Relaxed structures: RuNi3Si8

In RuNi3Si8, one Si atom in 16 was replaced by Ga, As or In. All runs used one cell of 24 atoms, in which the atoms and the lattice relaxed.

Ga substituting for Si in RuNi3Si8 (Fmmm), 1 in 16, relaxed in r2SCAN:
24
Lattice="-2.7224 2.7149 5.4772 2.7149 -2.7224 5.4772 5.437 5.437 -0.0074" pbc="T T T"
Ga 1.325 1.325 1.404
Si 4.123 4.123 1.388
Ni 5.426 2.719 2.723
Ni 2.719 5.426 2.723
Si 1.387 1.387 4.094
Si 4.044 1.4 4.079
Si 1.4 4.044 4.079
Si 4.032 4.032 4.075
Si 6.825 4.04 4.069
Si 4.04 6.825 4.069
Ni 2.709 2.709 5.478
Ru 5.422 5.422 5.469
Si 1.385 1.385 6.874
Si 4.037 1.378 6.864
Si 1.378 4.037 6.864
Si 4.031 4.031 6.865
Si 6.822 4.039 6.869
Si 4.039 6.822 6.869
Ni 2.684 0.03 8.254
Ni 0.03 2.684 8.254
Si 4.111 4.111 9.518
Si 1.325 1.325 9.591
Ru 2.764 2.764 10.911
Ni 5.401 5.401 10.913

Ga substituting for Si in RuNi3Si8 (Fmmm), 1 in 16, relaxed in PBEsol:
24
Lattice="-2.721 2.7116 5.4825 2.7116 -2.721 5.4825 5.4289 5.4289 -0.0094" pbc="T T T"
Ga 1.324 1.324 1.407
Si 4.117 4.117 1.389
Ni 5.418 2.713 2.724
Ni 2.713 5.418 2.724
Si 1.383 1.383 4.095
Si 4.04 1.396 4.081
Si 1.396 4.04 4.081
Si 4.025 4.025 4.077
Si 6.814 4.033 4.071
Si 4.033 6.814 4.071
Ni 2.703 2.703 5.482
Ru 5.413 5.413 5.472
Si 1.382 1.382 6.881
Si 4.03 1.372 6.87
Si 1.372 4.03 6.87
Si 4.024 4.024 6.87
Si 6.812 4.032 6.874
Si 4.032 6.812 6.874
Ni 2.679 0.029 8.262
Ni 0.029 2.679 8.262
Si 4.103 4.103 9.524
Si 1.322 1.322 9.604
Ru 2.759 2.759 10.921
Ni 5.391 5.391 10.921

As substituting for Si in RuNi3Si8 (Fmmm), 1 in 16, relaxed in r2SCAN:
24
Lattice="-2.7257 2.7409 5.4591 2.7409 -2.7257 5.4591 5.4716 5.4716 0.0151" pbc="T T T"
As 1.298 1.298 1.398
Si 4.129 4.129 1.399
Ni 5.475 2.739 2.755
Ni 2.739 5.475 2.755
Si 1.438 1.438 4.133
Si 4.068 1.416 4.081
Si 1.416 4.068 4.081
Si 4.085 4.085 4.081
Si 6.882 4.069 4.082
Si 4.069 6.882 4.082
Ru 0.021 0.021 5.445
Ni 2.766 2.766 5.469
Si 1.427 1.427 6.838
Si 4.092 1.468 6.849
Si 1.468 4.092 6.849
Si 4.087 4.087 6.863
Si 6.823 4.069 6.859
Si 4.069 6.823 6.859
Ni 2.733 0.029 8.203
Ni 0.029 2.733 8.203
Si 1.341 1.341 9.49
Si 4.143 4.143 9.549
Ru 2.746 2.746 10.912
Ni 5.456 5.456 10.912

As substituting for Si in RuNi3Si8 (Fmmm), 1 in 16, relaxed in PBEsol:
24
Lattice="-2.7247 2.7361 5.458 2.7361 -2.7247 5.458 5.4706 5.4706 0.0113" pbc="T T T"
As 1.305 1.305 1.394
Si 4.131 4.131 1.394
Ni 5.469 2.738 2.751
Ni 2.738 5.469 2.751
Si 1.432 1.432 4.128
Si 4.065 1.414 4.077
Si 1.414 4.065 4.077
Si 4.082 4.082 4.079
Si 6.877 4.069 4.076
Si 4.069 6.877 4.076
Ru 0.017 0.017 5.443
Ni 2.761 2.761 5.466
Si 1.422 1.422 6.836
Si 4.087 1.458 6.847
Si 1.458 4.087 6.847
Si 4.084 4.084 6.858
Si 6.82 4.068 6.855
Si 4.068 6.82 6.855
Ni 2.727 0.026 8.203
Ni 0.026 2.727 8.203
Si 1.339 1.339 9.495
Si 4.14 4.14 9.542
Ru 2.748 2.748 10.905
Ni 5.454 5.454 10.906

In substituting for Si in RuNi3Si8 (Fmmm), 1 in 16, relaxed in r2SCAN:
24
Lattice="-2.7456 2.7306 5.5305 2.7306 -2.7456 5.5305 5.4671 5.4671 -0.015" pbc="T T T"
In 1.328 1.328 1.43
Si 4.145 4.145 1.408
Ni 5.448 2.73 2.737
Ni 2.73 5.448 2.737
Si 4.078 1.414 4.119
Si 1.414 4.078 4.119
Si 4.051 4.051 4.099
Si 6.857 4.05 4.097
Si 4.05 6.857 4.097
Si 1.398 1.398 4.189
Ni 2.728 2.728 5.526
Ru 5.445 5.445 5.506
Si 1.392 1.392 6.937
Si 4.059 1.411 6.916
Si 6.8 4.05 6.93
Si 1.411 4.059 6.916
Si 4.051 4.051 6.922
Si 4.05 6.8 6.93
Ni 2.661 0.069 8.377
Ni 0.069 2.661 8.377
Si 4.127 4.127 9.552
Si 1.327 1.327 9.694
Ru 2.819 2.819 10.978
Ni 5.373 5.373 10.974

In substituting for Si in RuNi3Si8 (Fmmm), 1 in 16, relaxed in PBEsol:
24
Lattice="-2.745 2.7279 5.534 2.7279 -2.745 5.534 5.4581 5.4581 -0.0171" pbc="T T T"
In 1.325 1.325 1.434
Si 4.14 4.14 1.41
Ni 5.439 2.724 2.736
Ni 2.724 5.439 2.736
Si 4.074 1.409 4.121
Si 4.044 4.044 4.098
Si 6.846 4.043 4.098
Si 1.409 4.074 4.121
Si 4.043 6.846 4.098
Si 1.393 1.393 4.186
Ni 2.72 2.72 5.527
Ru 5.435 5.435 5.506
Si 1.388 1.388 6.943
Si 4.052 1.402 6.919
Si 4.043 4.043 6.924
Si 6.791 4.043 6.932
Si 1.402 4.052 6.919
Si 4.043 6.791 6.932
Ni 2.655 0.067 8.383
Ni 0.067 2.655 8.383
Si 4.117 4.117 9.552
Si 1.324 1.324 9.708
Ru 2.814 2.814 10.986
Ni 5.362 5.362 10.979
